Relaxed structures: VIr3

One point defect at a time was put into VIr3: Ir-on-V antisite; Ir vacancy (site 1 of 2); V-on-Ir antisite (site 1 of 2). The perfect cell has 32 atoms. Its lattice was held, and the atoms relaxed.

VIr3 (I4/mmm), relaxed in r2SCAN+SOC:
{"group": "I4/mmm", "cell": {"a": 3.817, "c": 7.608}, "sites": [["Ir", "2b", 0, 0, 0.5], ["Ir", "4d", 0, 0.5, 0.25], ["V", "2a", 0, 0, 0]]}

A neutral Ir-on-V antisite in VIr3 (I4/mmm), 32-atom cell, relaxed in r2SCAN:
{"group": "I4/mmm", "cell": {"a": 7.637, "c": 15.202}, "sites": [["Ir", "2a", 0, 0, 0], ["Ir", "4d", 0, 0.5, 0.25], ["Ir", "4e", 0, 0, 0.2499], ["Ir", "8h", 0.247, 0.247, 0.5], ["Ir", "16n", 0, 0.2493, 0.3751], ["Ir", "16n", 0, 0.2513, 0.1263], ["V", "2b", 0, 0, 0.5], ["V", "4c", 0, 0.5, 0], ["V", "8f", 0.25, 0.25, 0.25]]}

A neutral Ir-on-V antisite in VIr3 (I4/mmm), 32-atom cell, relaxed in PBEsol:
{"group": "I4/mmm", "cell": {"a": 7.604, "c": 15.148}, "sites": [["Ir", "2a", 0, 0, 0], ["Ir", "4d", 0, 0.5, 0.25], ["Ir", "4e", 0, 0, 0.25], ["Ir", "8h", 0.2472, 0.2472, 0.5], ["Ir", "16n", 0, 0.2494, 0.3751], ["Ir", "16n", 0, 0.2512, 0.1263], ["V", "2b", 0, 0, 0.5], ["V", "4c", 0, 0.5, 0], ["V", "8f", 0.25, 0.25, 0.25]]}

A neutral Ir vacancy (site 1 of 2) in VIr3 (I4/mmm), 32-atom cell, relaxed in r2SCAN:
{"group": "I-4m2", "cell": {"a": 7.637, "c": 15.202}, "sites": [["Ir", "2a", 0, 0, 0], ["Ir", "2b", 0, 0, 0.5], ["Ir", "2c", 0, 0.5, 0.25], ["Ir", "4e", 0, 0, 0.2516], ["Ir", "4f", 0, 0.5, 0.5038], ["Ir", "8g", 0.25, 0.25, 0], ["Ir", "8h", 0.2487, 0.2513, 0.25], ["Ir", "8i", 0, 0.2508, 0.1245], ["Ir", "8i", 0, 0.2548, 0.6274], ["V", "8i", 0, 0.2494, 0.3754], ["V", "8i", 0, 0.2555, 0.873]]}

A neutral Ir vacancy (site 1 of 2) in VIr3 (I4/mmm), 32-atom cell, relaxed in PBEsol:
{"group": "I-4m2", "cell": {"a": 7.604, "c": 15.148}, "sites": [["Ir", "2a", 0, 0, 0], ["Ir", "2b", 0, 0, 0.5], ["Ir", "2c", 0, 0.5, 0.25], ["Ir", "4e", 0, 0, 0.2511], ["Ir", "4f", 0, 0.5, 0.5036], ["Ir", "8g", 0.25, 0.25, 0.5], ["Ir", "8h", 0.249, 0.251, 0.25], ["Ir", "8i", 0, 0.2508, 0.1246], ["Ir", "8i", 0, 0.254, 0.6273], ["V", "8i", 0, 0.2496, 0.3753], ["V", "8i", 0, 0.2551, 0.8731]]}

A neutral V-on-Ir antisite (site 1 of 2) in VIr3 (I4/mmm), 32-atom cell, relaxed in r2SCAN:
{"group": "I-4m2", "cell": {"a": 7.637, "c": 15.202}, "sites": [["Ir", "2a", 0, 0, 0], ["Ir", "2b", 0, 0, 0.5], ["Ir", "2c", 0, 0.5, 0.25], ["Ir", "4e", 0, 0, 0.2521], ["Ir", "4f", 0, 0.5, 0.0001], ["Ir", "8g", 0.2496, 0.2496, 0.5], ["Ir", "8h", 0.2485, 0.2515, 0.75], ["Ir", "8i", 0, 0.2516, 0.1255], ["Ir", "8i", 0, 0.2598, 0.6262], ["V", "2d", 0, 0.5, 0.75], ["V", "8i", 0, 0.2442, 0.877], ["V", "8i", 0, 0.2458, 0.3761]]}

A neutral V-on-Ir antisite (site 1 of 2) in VIr3 (I4/mmm), 32-atom cell, relaxed in PBEsol:
{"group": "I-4m2", "cell": {"a": 7.604, "c": 15.148}, "sites": [["Ir", "2a", 0, 0, 0], ["Ir", "2b", 0, 0, 0.5], ["Ir", "2c", 0, 0.5, 0.25], ["Ir", "4e", 0, 0, 0.2515], ["Ir", "4f", 0, 0.5, 0.5001], ["Ir", "8g", 0.2495, 0.2495, 0.5], ["Ir", "8h", 0.2486, 0.2514, 0.75], ["Ir", "8i", 0, 0.2514, 0.1253], ["Ir", "8i", 0, 0.2583, 0.6262], ["V", "2d", 0, 0.5, 0.75], ["V", "8i", 0, 0.2454, 0.8766], ["V", "8i", 0, 0.2466, 0.3759]]}

A neutral V-on-Ir antisite (site 1 of 2) in VIr3 (I4/mmm), 32-atom cell, relaxed in r2SCAN+SOC:
{"group": "I-4m2", "cell": {"a": 7.634, "c": 15.217}, "sites": [["Ir", "2a", 0, 0, 0], ["Ir", "2b", 0, 0, 0.5], ["Ir", "2c", 0, 0.5, 0.25], ["Ir", "4e", 0, 0, 0.252], ["Ir", "4f", 0, 0.5, 0.5], ["Ir", "8g", 0.2496, 0.2496, 0.5], ["Ir", "8h", 0.2483, 0.2517, 0.75], ["Ir", "8i", 0, 0.2515, 0.1255], ["Ir", "8i", 0, 0.2592, 0.6262], ["V", "2d", 0, 0.5, 0.75], ["V", "8i", 0, 0.2446, 0.8769], ["V", "8i", 0, 0.246, 0.376]]}
